CsKRb2Mg4Sb4 (I4mm)

CsKRb2Mg4Sb4 was derived from CsRbMg2Sb2 (P4mm) by replacing 50% of the Cs by K in an ordered pattern.

Our DFT code relaxed the cell in r2SCAN, with our DFT code's soft PAW datasets, plane waves to 500 eV, Gaussian smearing of 0.02 eV. That geometry also served for the hybrid HSE06 (VASP). A copy was also relaxed with PBEsol (our DFT code).

Computing times, on virtual CPUs of a shared AMD EPYC server
Method | k-points | One run
r2SCAN (our DFT code) | 4×4×4 | 73 s on 1 CPU
PBEsol (our DFT code) | 4×4×4 | 36 s on 1 CPU
r2SCAN+D3(BJ) (our DFT code) | 4×4×4 | 38 s on 1 CPU
HSE06 (VASP) | 2×2×2 | not given
DD-r2SCANH (VASP) | 2×2×2 | not given
One run is the wall time to compute the 12-atom cell from scratch, at fixed geometry with those k-points, plus any analysis of its bands, orbitals and charges, which differs between methods. One run of DD-r2SCANH (VASP) leaves out the run for its permittivity.

Spin-orbit coupling is left out of the properties listed below, though the crystal holds Sb.

The crystal is tetragonal (I4mm). Its primitive cell in extended XYZ format, in Å:
12
Lattice="-4.8844 4.8844 0 -4.8844 -4.8844 0 4.8844 0 8.6537" pbc="T T T"
Mg 2.423 0 5.615
Mg -2.423 0 5.615
Mg 0 2.423 5.615
Mg 0 -2.423 5.615
Rb -2.442 -2.442 2.565
Rb -2.442 2.442 2.565
Sb 0 0 3.947
Sb -4.884 0 4.056
Sb -2.442 -2.442 7.237
Sb -2.442 2.442 7.237
K -4.884 0 8.477
Cs -4.884 0 0.152

Band gap (eV): r2SCAN gives 1.50, HSE06 gives 1.63, PBEsol gives 1.07
Formation energy (eV/atom): r2SCAN gives −0.738, PBEsol gives −0.593
Volume per atom (Å³): r2SCAN gives 34.41, PBEsol gives 33.37
Mean static permittivity: r2SCAN gives 11.1
Bulk modulus (GPa): PBEsol gives 21
Harmonic-mean electron mass (m_e): r2SCAN gives 0.297, PBEsol gives 0.279

In r2SCAN the gap is indirect; the valence edge is mainly Sb p; the conduction edge is mainly Mg s. The hybrid DD-r2SCANH in the program VASP disagrees on the band gap, giving 2.12 eV.

At 0 K, r2SCAN finds no imaginary vibration at the zone centre.